Relaxed structures: CuGaSSe

In CuGaSSe, every Cu atom was replaced by Li or Ag. Each began in the structure of CuGaSSe, and the atoms and the lattice relaxed within its symmetry.

LiGaSSe (I212121), relaxed in PBEsol (GPAW):
{"group": "I2_12_12_1", "cell": {"a": 5.655, "b": 5.808, "c": 10.538}, "sites": [["Ga", "4c", 0, 0.25, 0.877], ["Li", "4c", 0, 0.25, 0.3909], ["S", "4b", 0.25, 0.4721, 0], ["Se", "4a", 0.2447, 0, 0.75]]}

AgGaSSe (I212121), relaxed in PBEsol (GPAW):
{"group": "I2_12_12_1", "cell": {"a": 5.694, "b": 5.879, "c": 10.872}, "sites": [["Ag", "4c", 0, 0.25, 0.3934], ["Ga", "4c", 0, 0.25, 0.8765], ["S", "4b", 0.25, 0.4633, 0], ["Se", "4a", 0.2359, 0, 0.75]]}
